Relaxed structures: NaBiHf2O6

In NaBiHf2O6, one Hf atom in 6 was replaced by V, Nb or Lu. All runs used one cell of 30 atoms, in which the atoms and the lattice relaxed.

NaBiHf2O6 (C2/m), relaxed in r2SCAN:
{"group": "C2/m", "cell": {"a": 11.161, "b": 5.713, "c": 5.612, "beta": 112.67}, "sites": [["Bi", "2a", 0, 0, 0], ["Hf", "4i", 0.2339, 0, 0.617], ["Na", "2d", 0, 0.5, 0.5], ["O", "4i", 0.1776, 0, 0.8928], ["O", "8j", 0.1247, 0.2495, 0.3548]]}

V substituting for Hf in NaBiHf2O6 (C2/m), 1 in 6, spin-polarized, relaxed in r2SCAN:
30
Lattice="3.366 -2.8304 5.1899 -2.1804 5.6494 5.1858 -7.7235 -2.8283 5.1929" pbc="T T T"
O -2.824 -1.371 3.358
O -2.769 1.333 3.37
O 0.018 -0.028 4.542
Bi -2.189 -0.057 5.118
O -4.431 -0.041 5.649
O 0.856 -2.855 5.957
O -7.079 -1.405 6.976
O -1.5 4.248 6.975
O -1.531 -1.493 7.093
Hf -5.589 0.036 7.127
O -1.544 1.401 7.067
Hf -0.024 2.788 7.175
V -0.117 -2.831 7.264
Na 2.264 -0.056 7.702
Na -3.279 2.899 7.699
Na -3.136 -2.785 8.126
Hf -6.427 -2.805 8.366
Hf -0.914 -0.066 8.388
Hf -6.51 2.866 8.367
O -4.944 -1.351 8.543
O -4.959 1.479 8.464
O -4.941 -4.254 8.572
O 0.631 1.378 8.558
O -2.139 -0.096 9.825
O -7.843 2.817 9.751
Bi -4.329 0.11 10.368
Bi -9.864 2.79 10.364
O -6.54 -0.065 10.925
O -3.758 -1.368 12.164
O -3.748 1.47 12.27

V substituting for Hf in NaBiHf2O6 (C2/m), 1 in 6, spin-polarized, relaxed in PBEsol:
30
Lattice="3.3645 -2.8155 5.1996 -2.1876 5.6221 5.2021 -7.738 -2.8145 5.2137" pbc="T T T"
O -2.841 -1.358 3.379
O -2.787 1.323 3.379
O 0.016 -0.04 4.557
Bi -2.183 -0.053 5.156
O -4.392 -0.031 5.739
O 0.913 -2.854 6.011
O -7.099 -1.394 6.999
O -1.513 4.225 6.99
O -1.518 -1.488 7.068
O -1.55 1.39 7.071
Hf -5.602 0.04 7.174
Hf -0.032 2.774 7.205
V -0.104 -2.82 7.29
Na 2.241 -0.047 7.686
Na -3.294 2.882 7.735
Na -3.174 -2.756 8.062
Hf -6.458 -2.793 8.389
Hf -0.929 -0.076 8.394
Hf -6.532 2.864 8.391
O -4.987 1.475 8.518
O -4.968 -4.229 8.6
O -4.979 -1.346 8.583
O 0.602 1.371 8.592
O -2.185 -0.128 9.803
O -7.859 2.826 9.776
Bi -4.349 0.105 10.402
Bi -9.888 2.785 10.403
O -6.543 -0.074 10.993
O -3.769 -1.356 12.201
O -3.747 1.475 12.282

V substituting for Hf in NaBiHf2O6 (C2/m), 1 in 6, spin-polarized, relaxed in HSE06:
30
Lattice="3.3738 -2.8273 5.2502 -2.2016 5.6466 5.2583 -7.7741 -2.8254 5.2743" pbc="T T T"
O -2.886 -1.356 3.455
O -2.821 1.335 3.458
O -0.046 -0.058 4.485
Bi -2.215 -0.04 5.18
O -4.396 -0.043 5.832
O 0.894 -2.846 6.146
O -1.487 4.254 7.02
O -7.101 -1.399 7.051
O -1.522 -1.488 7.187
O -1.549 1.406 7.171
Hf -5.617 0.045 7.253
Hf -0.027 2.78 7.284
V -0.126 -2.823 7.396
Na 2.253 -0.068 7.784
Na -3.299 2.925 7.862
Na -3.214 -2.764 8.08
Hf -6.488 -2.804 8.448
Hf -0.953 -0.06 8.497
Hf -6.569 2.869 8.476
O -5.028 1.487 8.607
O -5.001 -4.249 8.684
O -5.018 -1.344 8.678
O 0.598 1.38 8.694
O -7.924 2.802 9.841
O -2.22 -0.097 9.897
Bi -4.368 0.092 10.52
Bi -9.912 2.794 10.499
O -6.551 -0.111 11.156
O -3.776 -1.356 12.312
O -3.764 1.469 12.418

Nb substituting for Hf in NaBiHf2O6 (C2/m), 1 in 6, spin-polarized, relaxed in r2SCAN:
30
Lattice="3.3644 -2.8631 5.0517 -2.1347 5.7135 5.0182 -7.6391 -2.8665 4.9992" pbc="T T T"
O -2.685 -1.423 3.191
O -2.672 1.4 3.182
O -0.054 0.006 4.412
Bi -2.223 -0.015 4.919
O 0.683 -2.87 5.179
O -4.629 -0.031 5.167
Nb -0.049 -2.87 6.808
O -1.543 -1.457 6.841
O -6.992 -1.432 6.786
Hf -5.526 0.006 6.831
O -1.489 1.441 6.828
O -1.469 4.285 6.815
Hf -0.004 2.841 6.879
Hf -6.324 -2.859 8.105
Hf -0.841 -0.028 8.101
Hf -6.359 2.866 8.098
Na -2.911 -2.843 8.23
O -4.795 -1.412 8.222
Na -8.418 -0.037 8.199
O -4.798 1.433 8.201
Na -2.942 2.868 8.156
O -4.801 -4.309 8.266
O 0.718 1.421 8.261
O -7.737 2.826 9.431
O -2.17 -0.023 9.456
Bi -4.327 0.019 9.98
Bi 1.21 2.836 10.033
O -6.723 -0.014 10.226
O -3.647 -1.437 11.85
O -3.689 1.427 11.889

Nb substituting for Hf in NaBiHf2O6 (C2/m), 1 in 6, spin-polarized, relaxed in PBEsol:
30
Lattice="3.397 -2.8368 5.1742 -2.1834 5.6581 5.1569 -7.7595 -2.8339 5.1549" pbc="T T T"
O -2.776 1.384 3.339
O -2.804 -1.381 3.364
O -0.053 -0.083 4.489
Bi -2.231 0.001 5.134
O -4.482 -0.047 5.589
O 0.995 -2.865 5.661
O -7.115 -1.408 6.963
O -1.565 -1.444 7.004
O -1.536 1.427 7.033
O -1.503 4.251 6.951
Nb -0.041 -2.838 7.11
Hf -5.613 0.02 7.094
Hf -0.016 2.807 7.135
Na -8.77 -0.01 7.907
Na -3.165 -2.791 8.044
Na -3.143 2.88 8.072
Hf -6.48 -2.828 8.318
Hf -0.911 -0.039 8.333
Hf -6.501 2.863 8.302
O -4.959 -4.253 8.511
O -4.973 -1.383 8.495
O -4.964 1.446 8.45
O 0.637 1.401 8.518
O -2.21 -0.057 9.7
O -7.834 2.787 9.662
Bi -4.393 0.034 10.296
Bi -9.904 2.809 10.282
O -6.622 -0.082 10.799
O -3.727 -1.398 12.119
O -3.774 1.441 12.177

Lu substituting for Hf in NaBiHf2O6 (C2/m), 1 in 6, spin-polarized, relaxed in r2SCAN:
30
Lattice="3.273 -2.881 5.0374 -2.1676 5.7315 5.0535 -7.6182 -2.888 5.1066" pbc="T T T"
O -2.702 -1.485 3.371
O -2.66 1.501 3.37
O -0.107 -0.166 4.398
Bi -2.276 -0.016 5.042
O -4.687 -0.016 5.258
O -1.582 4.328 6.727
O -7.101 -1.479 6.836
Hf -0.119 2.851 6.841
Lu -0.034 -2.863 6.902
O -1.604 -1.373 6.932
Hf -5.601 -0.018 6.908
O -1.581 1.467 6.927
Hf -6.393 -2.898 8.171
Na -2.967 -2.834 8.228
Hf -0.927 0.003 8.227
Hf -6.389 2.86 8.194
Na -3.028 2.887 8.162
O -4.857 -4.33 8.293
O -4.898 -1.453 8.271
Na -8.427 -0.018 8.347
O -4.857 1.402 8.263
O 0.676 1.479 8.252
O -2.278 0.003 9.577
O -7.694 2.82 9.606
Bi 1.064 2.865 9.98
Bi -4.403 -0.012 10.093
O -1.041 2.743 10.241
O -6.878 -0.105 10.272
O -3.806 -1.476 11.928
O -3.79 1.364 11.928

Lu substituting for Hf in NaBiHf2O6 (C2/m), 1 in 6, spin-polarized, relaxed in PBEsol:
30
Lattice="3.2516 -2.8673 5.0502 -2.1791 5.7188 5.0913 -7.6188 -2.8735 5.1527" pbc="T T T"
O -2.717 -1.482 3.39
O -2.676 1.495 3.385
O -0.117 -0.111 4.397
Bi -2.291 -0.013 5.073
O 1.092 -2.948 5.221
O -4.649 0 5.342
O -1.598 4.314 6.768
Lu -0.053 -2.854 6.935
O -7.098 -1.469 6.868
O -1.627 -1.372 6.944
O -1.597 1.463 6.936
Hf -0.131 2.849 6.898
Hf -5.603 -0.008 6.972
Hf -6.405 -2.882 8.216
Hf -0.957 0.003 8.247
Hf -6.413 2.857 8.248
Na -3.044 2.871 8.234
Na -2.982 -2.814 8.286
O -4.925 -1.438 8.336
O -4.885 1.403 8.333
O 0.632 1.475 8.304
O -4.876 -4.311 8.355
Na -8.431 -0.023 8.441
O -2.298 -0.004 9.599
O -7.713 2.836 9.659
Bi 1.021 2.864 10.041
Bi -4.434 -0.004 10.164
O -6.844 -0.07 10.394
O -3.84 -1.467 11.991
O -3.822 1.37 11.984

Lu substituting for Hf in NaBiHf2O6 (C2/m), 1 in 6, spin-polarized, relaxed in HSE06:
30
Lattice="3.2859 -2.8717 5.0824 -2.196 5.7475 5.1313 -7.6746 -2.8699 5.1742" pbc="T T T"
O -2.76 -1.479 3.427
O -2.711 1.502 3.441
O -0.142 -0.12 4.381
Bi -2.296 -0.013 5.089
O 1.192 -2.945 5.327
O -4.661 0.018 5.413
O -1.577 4.344 6.813
O -7.12 -1.468 6.902
Lu -0.047 -2.845 6.991
O -1.617 -1.359 7.01
Hf -5.64 0.002 7.02
O -1.582 1.48 6.995
Hf -0.118 2.869 6.96
Na -3.13 2.898 8.121
Hf -6.45 -2.88 8.259
Na -3.021 -2.818 8.285
Hf -0.961 0.02 8.312
Hf -6.468 2.877 8.297
O -4.919 -4.317 8.422
O -4.966 -1.428 8.398
O -4.935 1.421 8.399
O 0.633 1.496 8.396
Na -8.507 -0.009 8.482
O -2.331 0.046 9.639
O -7.811 2.875 9.674
Bi -4.441 0.016 10.215
O -6.883 -0.037 10.486
O -3.836 -1.449 12.069
O -3.82 1.379 12.053
Bi -6.616 0.018 15.284
